Y2RuFeSi2 (P-4m2)

This crystal was built from Ce2RuFeSi2 (P-4m2; itself made from CeFeSi by substitution) by replacing Ce by Y.

The geometry is from PBEsol (VASP, 500 eV cutoff) under symmetry constraints. Values from the machine-learned potential PET-OMat-S follow a separate relaxation.

Computing times, on virtual CPUs of a shared server
Method | k-points | One run
PBEsol (VASP) | 9×9×6 | 46 s on 4 CPUs
TPSS (VASP) | 9×9×6 | 5.2 min on 1 CPU
PET-OMat-S | n/a | under 1 s on 1 CPU
One run is the wall time to compute the 6-atom cell from scratch, at fixed geometry with those k-points, plus any analysis of its bands, orbitals and charges, which differs between methods.

The density of states is a broadened average over interpolated bands, and can be 20% or more from the value at the Fermi level itself. The properties listed below are for a state with no moment on Fe.

The crystal is tetragonal (P-4m2). Its primitive cell in POSCAR format:
Y2RuFeSi2
1.0
0 -4.0787 0
4.0787 0 0
0 0 6.4762
Si Fe Ru Y
2 1 1 2
Direct
0.5 0 0.8139
0 0.5 0.1861
0 0 0
0.5 0.5 0
0.5 0 0.3196
0 0.5 0.6804

Formation energy (eV/atom): PBEsol gives −0.769, PET-OMat-S gives −0.716
Volume per atom (Å³): PBEsol gives 17.96, PET-OMat-S gives 18.52
Bulk modulus (GPa): PET-OMat-S gives 92
Density of states at E_F (states/eV per atom): PBEsol gives 0.83

It has no band gap in PBEsol, and the states at the Fermi level are mainly Fe d and Y d.

At 0 K, PET-OMat-S finds no imaginary vibration in a supercell of 48 atoms.